Relaxed structures: Y2O2BrI

Shear strain was applied to Y2O2BrI between [110] and [001]. The strain is the decrease of the right angle between them, in hundredths of a radian. Only the atoms relaxed in the strained cells.

Y2O2BrI (P4mm), relaxed in LDA (Quantum ESPRESSO):
{"group": "P4mm", "cell": {"a": 3.818, "c": 8.472}, "sites": [["Br", "1b", 0.5, 0.5, 0.8145], ["I", "1a", 0, 0, 0.4802], ["O", "2c", 0, 0.5, 0.1316], ["Y", "1a", 0, 0, 0.0011], ["Y", "1b", 0.5, 0.5, 0.2609]]}

Y2O2BrI (P4mm), +2.25% shear strain between [110] and [001], relaxed in HSE06+D3 (VASP):
{"group": "Cm", "cell": {"a": 5.465, "b": 5.465, "c": 9.014, "beta": 91.29}, "sites": [["Br", "2a", 0.0076, 0.5, 0.1731], ["I", "2a", 0.4909, 0.5, 0.5343], ["O", "4b", 0.2503, 0.2501, 0.8681], ["Y", "2a", 0.005, 0, 0.9904], ["Y", "2a", 0.4959, 0, 0.7462]]}

Y2O2BrI (P4mm), +2.25% shear strain between [110] and [001], relaxed in rVV10 (our DFT code):
{"group": "Cm", "cell": {"a": 5.54, "b": 5.539, "c": 8.756, "beta": 91.29}, "sites": [["Br", "2a", 0.4953, 0, 0.8147], ["I", "2a", 0.0066, 0, 0.4794], ["O", "4b", 0.2496, 0.2499, 0.1317], ["Y", "2a", 0.004, 0.5, 0.2589], ["Y", "2a", 0.4949, 0.5, 0.0034]]}

Y2O2BrI (P4mm), +2.25% shear strain between [110] and [001], relaxed in r2SCAN+D3(BJ) (our DFT code):
{"group": "Cm", "cell": {"a": 5.485, "b": 5.484, "c": 8.762, "beta": 91.29}, "sites": [["Br", "2a", 0.4944, 0, 0.8195], ["I", "2a", 0.0074, 0, 0.4745], ["O", "4b", 0.2496, 0.2499, 0.1316], ["Y", "2a", 0.004, 0.5, 0.2574], ["Y", "2a", 0.495, 0.5, 0.005]]}

Y2O2BrI (P4mm), +2.25% shear strain between [110] and [001], relaxed in LDA (CP2K):
{"group": "Cm", "cell": {"a": 5.398, "b": 5.397, "c": 8.462, "beta": 91.29}, "sites": [["Br", "2a", 0.4944, 0, 0.8144], ["I", "2a", 0.0071, 0, 0.48], ["O", "4b", 0.2497, 0.2499, 0.1315], ["Y", "2a", 0.004, 0.5, 0.2609], ["Y", "2a", 0.4951, 0.5, 0.0015]]}

Y2O2BrI (P4mm), +4.5% shear strain between [110] and [001], relaxed in HSE06+D3 (VASP):
{"group": "Cm", "cell": {"a": 5.467, "b": 5.465, "c": 9.015, "beta": 92.58}, "sites": [["Br", "2a", 0.0138, 0.5, 0.1731], ["I", "2a", 0.4826, 0.5, 0.5343], ["O", "4b", 0.2508, 0.2502, 0.8681], ["Y", "2a", 0.0101, 0, 0.9904], ["Y", "2a", 0.4919, 0, 0.7462]]}

Y2O2BrI (P4mm), +4.5% shear strain between [110] and [001], relaxed in rVV10 (our DFT code):
{"group": "Cm", "cell": {"a": 5.541, "b": 5.539, "c": 8.757, "beta": 92.58}, "sites": [["Br", "2a", 0.0102, 0.5, 0.1851], ["I", "2a", 0.4861, 0.5, 0.5208], ["O", "4b", 0.2507, 0.2502, 0.8683], ["Y", "2a", 0.0101, 0, 0.9965], ["Y", "2a", 0.492, 0, 0.7411]]}

Y2O2BrI (P4mm), +4.5% shear strain between [110] and [001], relaxed in r2SCAN+D3(BJ) (our DFT code):
{"group": "Cm", "cell": {"a": 5.486, "b": 5.484, "c": 8.763, "beta": 92.58}, "sites": [["Br", "2a", 0.0102, 0.5, 0.1805], ["I", "2a", 0.4863, 0.5, 0.5255], ["O", "4b", 0.2507, 0.2502, 0.8684], ["Y", "2a", 0.0099, 0, 0.9949], ["Y", "2a", 0.4922, 0, 0.7426]]}

Y2O2BrI (P4mm), +4.5% shear strain between [110] and [001], relaxed in LDA (CP2K):
{"group": "Cm", "cell": {"a": 5.399, "b": 5.397, "c": 8.464, "beta": 92.58}, "sites": [["Br", "2a", 0.0112, 0.5, 0.1854], ["I", "2a", 0.4863, 0.5, 0.5202], ["O", "4b", 0.2505, 0.2501, 0.8685], ["Y", "2a", 0.0096, 0, 0.9985], ["Y", "2a", 0.4919, 0, 0.7391]]}

Y2O2BrI (P4mm), +6.75% shear strain between [110] and [001], relaxed in HSE06+D3 (VASP):
{"group": "Cm", "cell": {"a": 5.468, "b": 5.465, "c": 9.018, "beta": 93.87}, "sites": [["Br", "2a", 0.0218, 0.5, 0.1731], ["I", "2a", 0.473, 0.5, 0.5344], ["O", "4b", 0.2511, 0.2503, 0.8681], ["Y", "2a", 0.0151, 0, 0.9903], ["Y", "2a", 0.4878, 0, 0.7462]]}

Y2O2BrI (P4mm), +6.75% shear strain between [110] and [001], relaxed in rVV10 (our DFT code):
{"group": "Cm", "cell": {"a": 5.543, "b": 5.539, "c": 8.76, "beta": 93.87}, "sites": [["Br", "2a", 0.0142, 0.5, 0.1852], ["I", "2a", 0.4806, 0.5, 0.5209], ["O", "4b", 0.2511, 0.2503, 0.8683], ["Y", "2a", 0.015, 0, 0.9965], ["Y", "2a", 0.4881, 0, 0.7411]]}

Y2O2BrI (P4mm), +6.75% shear strain between [110] and [001], relaxed in r2SCAN+D3(BJ) (our DFT code):
{"group": "Cm", "cell": {"a": 5.487, "b": 5.484, "c": 8.766, "beta": 93.87}, "sites": [["Br", "2a", 0.017, 0.5, 0.1803], ["I", "2a", 0.4783, 0.5, 0.5258], ["O", "4b", 0.251, 0.2503, 0.8683], ["Y", "2a", 0.0147, 0, 0.9949], ["Y", "2a", 0.488, 0, 0.7426]]}

Y2O2BrI (P4mm), +6.75% shear strain between [110] and [001], relaxed in LDA (Quantum ESPRESSO):
{"group": "Cm", "cell": {"a": 5.402, "b": 5.399, "c": 8.48, "beta": 93.87}, "sites": [["Br", "2a", 0.0169, 0.5, 0.185], ["I", "2a", 0.4785, 0.5, 0.5205], ["O", "4b", 0.251, 0.2501, 0.8684], ["Y", "2a", 0.0146, 0, 0.9987], ["Y", "2a", 0.4881, 0, 0.7392]]}
